Computed properties of In3Ga4NAs6 (Cm)

In3Ga4NAs6 was built from In3Ga4PAs6 (Cm; itself made from GaAs by substitution) by replacing P by N.

Our DFT code relaxed the cell in r2SCAN, with our DFT code's soft PAW datasets, plane waves to 500 eV, Gaussian smearing of 0.02 eV. A copy was also relaxed with the hybrid HSE06 (our DFT code) and PBEsol (our DFT code).

Computing times, on virtual CPUs of a shared AMD EPYC server
Method | k-points | One run
r2SCAN (our DFT code) | 7×7×3 | 2.6 min on 2 CPUs
PBEsol (our DFT code) | 7×7×3 | 3.4 min on 1 CPU
TASK (VASP) | 7×7×3 | not given
HSE06 (our DFT code) | 4×4×2 | 2.6 min on 2 CPUs
HISS (our DFT code) | 4×4×2 | 3.5 min on 2 CPUs
One run is the wall time to compute the 14-atom cell from scratch, at fixed geometry with those k-points, plus any analysis of its bands, orbitals and charges, which differs between methods. Semilocal runs correct the energies, forces and stresses of HSE06 (our DFT code) and HISS (our DFT code) for a coarse k-mesh, and a single run's time leaves them out.

The HSE06 k-mesh is coarse, which can put its gap about 0.1 eV off.

The crystal is monoclinic (Cm). Its primitive cell in POSCAR format:
In3Ga4NAs6
1.0
0 -4.0276 0
-8.7066 2.0138 0.013
3.6795 0 -9.1925
N Ga As In
1 4 6 3
Direct
0.1519 0.3038 0.6942
0.9907 0.9814 0.9964
0.2683 0.5366 0.8273
0.8689 0.7378 0.5804
0.4236 0.8473 0.2726
0.2843 0.5686 0.0873
0.5594 0.1189 0.9555
0.8485 0.6969 0.8122
0.4349 0.8698 0.5279
0.7246 0.4492 0.4178
0.9979 0.9958 0.2499
0.5921 0.1842 0.7141
0.1455 0.2911 0.4673
0.7094 0.4187 0.1473

Band gap (eV): r2SCAN gives 0.00, HSE06 gives 0.17, PBEsol gives 0.00
Formation energy (eV/atom): r2SCAN gives −0.335, HSE06 gives −0.303, PBEsol gives −0.191
Volume per atom (Å³): r2SCAN gives 23.01, HSE06 gives 23.04, PBEsol gives 22.83
Bulk modulus (GPa): PBEsol gives 69

It has no band gap in r2SCAN. The hybrid HISS in our DFT code disagrees on the band gap, giving 0.59 eV.

At 0 K, r2SCAN finds no imaginary vibration at the zone centre.